Relaxed structures: ZnSnAs2

Films of ZnSnAs2 with (110) faces were cut to different thicknesses. Each has the bulk's composition, and bare surfaces. The in-plane lattice was held at the bulk's, and all atoms relaxed.

The (110) surface of ZnSnAs2 (I-42d), 4.1 Å film, relaxed in PBEsol (VASP):
8
Lattice="7.182 0 0 -2.4251 6.7602 0 0 0 15.2785" pbc="T T F"
As 2.329 1.088 6.267
As 4.487 4.247 6.476
Sn -2.138 6.68 7.235
Zn 2.434 3.195 7.455
Zn 1.221 6.575 7.824
Sn -0.925 3.3 8.044
As 5.699 0.867 8.802
As 1.117 4.469 9.012

The (110) surface of ZnSnAs2 (I-42d), 6.2 Å film, relaxed in PBEsol (VASP):
12
Lattice="7.182 0 0 -2.4251 6.7602 0 0 0 17.3453" pbc="T T F"
As 2.467 0.876 6.354
As 4.736 4.154 6.373
Sn -2.223 6.676 7.009
Zn 2.574 3.196 7.057
As 1.112 4.516 8.552
Zn 3.185 0.286 8.673
Sn 5.855 3.46 8.673
As 5.685 0.808 8.793
Sn 2.526 3.218 10.336
Zn -2.186 6.638 10.288
As 2.387 0.762 10.991
As 4.824 4.279 10.972

The (110) surface of ZnSnAs2 (I-42d), 8.3 Å film, relaxed in PBEsol (VASP):
16
Lattice="7.182 0 0 -2.4251 6.7602 0 0 0 19.4121" pbc="T T F"
As 2.468 0.874 6.319
As 4.746 4.17 6.392
Zn 2.616 3.152 7.1
Sn -2.172 6.668 7.103
Zn 3.369 0.104 8.493
Sn 5.899 3.459 8.64
As 1.171 4.403 8.58
As 5.734 0.831 8.834
As 2.143 0.831 10.578
Sn 2.308 3.459 10.772
As 4.762 4.403 10.832
Zn 6.96 0.104 10.919
Zn -0.975 3.152 12.312
Sn 1.419 6.668 12.309
As 1.155 4.17 13.02
As 6.059 0.874 13.093
